Relaxed structures: TiNbSe2Te2

In TiNbSe2Te2, one Se atom in 8 (next to 1 Nb and 2 Ti) was replaced by P or I. All runs used one cell of 24 atoms, in which the atoms and the lattice relaxed.

TiNbSe2Te2 (Pm), relaxed in PBE+D3(BJ) (VASP):
{"group": "Pm", "cell": {"a": 6.157, "b": 3.558, "c": 6.318, "beta": 91.15}, "sites": [["Nb", "1a", 0.0137, 0, 0.9951], ["Se", "1a", 0.3444, 0, 0.2536], ["Se", "1b", 0.1655, 0.5, 0.7399], ["Te", "1a", 0.6568, 0, 0.7197], ["Te", "1b", 0.8357, 0.5, 0.2855], ["Ti", "1b", 0.4839, 0.5, 0.0061]]}

P substituting for Se (next to 1 Nb and 2 Ti) in TiNbSe2Te2 (Pm), 1 in 8, relaxed in PBE+D3(BJ) (VASP):
24
Lattice="-6.0807 0 -6.1881 6.2359 0 -6.342 -6.1583 -7.1081 0.0769" pbc="T T T"
Se -3.903 -3.563 -10.878
Te -0.865 -1.773 -10.723
Te 4.141 0 -8.056
Te -2.026 -3.546 -7.997
Te -2.01 0 -8.026
Se 1.108 -1.772 -7.917
Se -5.05 -5.336 -7.84
Se -5.053 -1.784 -7.846
Nb 0.158 -3.554 -6.29
Ti 3.039 -1.783 -6.262
Nb 0.139 0 -6.289
Ti -3.119 -5.325 -6.186
Nb -6 -3.554 -6.213
Ti -3.105 -1.745 -6.181
Nb -5.885 0 -6.169
Ti -9.264 -5.363 -6.104
P -3.946 0 -4.726
Se 2.18 0 -4.693
Se -3.98 -3.545 -4.613
Te -0.943 -5.335 -4.458
Te -7.132 -5.337 -4.368
Te -0.973 -1.771 -4.445
Te -2.103 -3.563 -1.732
Se -5.13 -5.324 -1.581

I substituting for Se (next to 1 Nb and 2 Ti) in TiNbSe2Te2 (Pm), 1 in 8, relaxed in PBE+D3(BJ) (VASP):
24
Lattice="-6.1723 0 -6.3819 6.2202 0 -6.4313 -6.1962 -7.1479 0.0247" pbc="T T T"
Se -4.033 -3.559 -11.194
Te -1.039 -1.789 -10.995
Te -2.058 -3.609 -8.196
Te 4.104 0 -8.226
Se 1.06 -1.812 -8.051
Te -2.094 0 -8.147
Se -5.136 -5.336 -8.026
Se -5.105 -1.752 -8.006
Nb 0.126 0 -6.46
Nb 6.147 0 -6.488
Ti -3.194 -5.369 -6.37
Ti -9.282 -5.257 -6.371
Nb 0.124 -3.635 -6.438
Nb -6.072 -3.513 -6.413
Ti -3.086 -1.891 -6.395
Ti 3.002 -1.779 -6.394
Se -4.057 -3.589 -4.787
Se 2.114 0 -4.814
Te -1.063 -5.359 -4.588
Te -7.173 -5.341 -4.593
Te -0.976 -1.807 -4.617
I -4.092 0 -4.603
Te -2.082 -3.539 -1.789
Se -5.129 -5.396 -1.599
